Relaxed structures: InGeGaTe3

One point defect at a time was put into InGeGaTe3: Te vacancy (next to 3 Ga and 3 In); Te vacancy (next to 3 Ga and 3 Ge); Te interstitial. The perfect cell has 24 atoms. Its lattice was held, and the atoms relaxed.

InGeGaTe3 (P3m1), relaxed in PBEsol:
{"group": "P3m1", "cell": {"a": 4.254, "c": 10.149}, "sites": [["Ga", "1c", "2/3", "1/3", 0.6612], ["Ge", "1b", "1/3", "2/3", 0.3413], ["In", "1a", 0, 0, 0.9986], ["Te", "1a", 0, 0, 0.4996], ["Te", "1b", "1/3", "2/3", 0.823], ["Te", "1c", "2/3", "1/3", 0.1764]]}

InGeGaTe3 (P3m1), relaxed in r2SCAN:
{"group": "P3m1", "cell": {"a": 4.301, "c": 10.362}, "sites": [["Ga", "1c", "2/3", "1/3", 0.3369], ["Ge", "1a", 0, 0, 0.6569], ["In", "1b", "1/3", "2/3", 0.0006], ["Te", "1a", 0, 0, 0.1731], ["Te", "1b", "1/3", "2/3", 0.5034], ["Te", "1c", "2/3", "1/3", 0.8291]]}

A neutral Te vacancy (next to 3 Ga and 3 In) in InGeGaTe3 (P3m1), 24-atom cell, relaxed in PBEsol:
23
Lattice="8.5074 0 0 -4.2537 7.3677 0 0 0 10.1494" pbc="T T T"
In 4.21 0.019 0.09
Te 4.188 4.944 1.741
Te 6.312 1.327 1.826
Te -0.125 4.913 1.826
Te 2.06 1.261 1.884
Ge 2.16 6.115 3.327
Ge 4.236 2.563 3.451
Ge -2.233 6.093 3.451
Ge -0.032 2.469 3.56
Te 4.188 0.032 5.096
Te 8.433 0.049 5.164
Te 2.043 3.715 5.164
Te 6.321 3.713 5.17
Ga 6.234 1.148 6.69
Ga -0.009 5.07 6.69
Ga 2.252 1.15 6.774
Ga 4.207 4.933 6.784
Te 2.039 6.185 8.438
Te 4.271 2.496 8.484
Te -2.158 6.097 8.484
In -1.137 3.107 9.15
In -0.022 0.085 10.129
In 2.037 3.652 10.129

A neutral Te vacancy (next to 3 Ga and 3 In) in InGeGaTe3 (P3m1), 24-atom cell, relaxed in r2SCAN:
23
Lattice="8.6014 0 0 -4.3007 7.449 0 0 0 10.362" pbc="T T T"
In 8.583 0.018 0.02
In 2.12 3.723 0.02
In 4.258 0.019 0.095
Te 6.344 1.319 1.836
Te -0.126 5.011 1.836
Te 4.202 5.017 1.823
Te 2.047 1.296 1.858
Ge 2.181 6.184 3.4
Ge 4.348 2.556 3.515
Ge -2.195 6.121 3.515
Ge 0.025 2.463 3.681
Te 4.205 0.049 5.232
Te 6.377 3.762 5.22
Te 8.509 0.074 5.262
Te 2.035 3.759 5.262
Ga 6.317 1.115 6.81
Ga 0.038 5.137 6.81
Ga 2.266 1.169 6.908
Ga 4.304 4.958 6.926
Te 2.035 6.268 8.646
Te 4.277 2.524 8.682
Te -2.203 6.199 8.682
In -1.216 3.179 9.325

A neutral Te vacancy (next to 3 Ga and 3 Ge) in InGeGaTe3 (P3m1), 24-atom cell, relaxed in PBEsol:
{"group": "P3m1", "cell": {"a": 8.507, "c": 10.149}, "sites": [["Ga", "1b", "1/3", "2/3", 0.6668], ["Ga", "3d", 0.3241, 0.1621, 0.6547], ["Ge", "1c", "2/3", "1/3", 0.3438], ["Ge", "3d", 0.1718, 0.3437, 0.3435], ["In", "1a", 0, 0, 0.0027], ["In", "3d", 0.5052, 0.0104, 0.9933], ["Te", "1b", "1/3", "2/3", 0.1946], ["Te", "1c", "2/3", "1/3", 0.8056], ["Te", "3d", 0.0014, 0.5007, 0.5003], ["Te", "3d", 0.1658, 0.3316, 0.8273], ["Te", "3d", 0.3342, 0.1671, 0.1771]]}

A neutral Te vacancy (next to 3 Ga and 3 Ge) in InGeGaTe3 (P3m1), 24-atom cell, relaxed in r2SCAN:
{"group": "P3m1", "cell": {"a": 8.601, "c": 10.362}, "sites": [["Ga", "1b", "1/3", "2/3", 0.669], ["Ga", "3d", 0.3284, 0.1642, 0.6582], ["Ge", "1c", "2/3", "1/3", 0.3448], ["Ge", "3d", 0.1755, 0.3509, 0.3416], ["In", "1a", 0, 0, 0.0034], ["In", "3d", 0.5058, 0.0116, 0.9929], ["Te", "1b", "1/3", "2/3", 0.1935], ["Te", "1c", "2/3", "1/3", 0.8082], ["Te", "3d", 0.0018, 0.5009, 0.4972], ["Te", "3d", 0.1657, 0.3314, 0.8325], ["Te", "3d", 0.3349, 0.1675, 0.1718]]}

A neutral Te interstitial in InGeGaTe3 (P3m1), 24-atom cell, relaxed in PBEsol:
{"group": "P3m1", "cell": {"a": 8.507, "c": 10.149}, "sites": [["Ga", "1a", 0, 0, 0.5762], ["Ga", "3d", 0.5008, 0.0016, 0.6621], ["Ge", "1b", "1/3", "2/3", 0.3378], ["Ge", "3d", 0.3309, 0.1654, 0.348], ["In", "1c", "2/3", "1/3", 0.0525], ["In", "3d", 0.1749, 0.3498, 0.0109], ["Te", "1a", 0, 0, 0.1902], ["Te", "1a", 0, 0, 0.8314], ["Te", "1b", "1/3", "2/3", 0.8206], ["Te", "1c", "2/3", "1/3", 0.5038], ["Te", "3d", 0.0067, 0.5033, 0.1997], ["Te", "3d", 0.1703, 0.3407, 0.5065], ["Te", "3d", 0.3948, 0.1974, 0.8347]]}

A neutral Te interstitial in InGeGaTe3 (P3m1), 24-atom cell, relaxed in r2SCAN:
{"group": "P3m1", "cell": {"a": 8.601, "c": 10.362}, "sites": [["Ga", "1a", 0, 0, 0.5762], ["Ga", "3d", 0.5007, 0.0013, 0.6653], ["Ge", "1b", "1/3", "2/3", 0.3327], ["Ge", "3d", 0.3327, 0.1663, 0.3477], ["In", "1c", "2/3", "1/3", 0.0491], ["In", "3d", 0.174, 0.348, 0.0119], ["Te", "1a", 0, 0, 0.1893], ["Te", "1a", 0, 0, 0.826], ["Te", "1b", "1/3", "2/3", 0.8246], ["Te", "1c", "2/3", "1/3", 0.5049], ["Te", "3d", 0.006, 0.503, 0.1975], ["Te", "3d", 0.1681, 0.3361, 0.5061], ["Te", "3d", 0.3923, 0.1962, 0.8365]]}
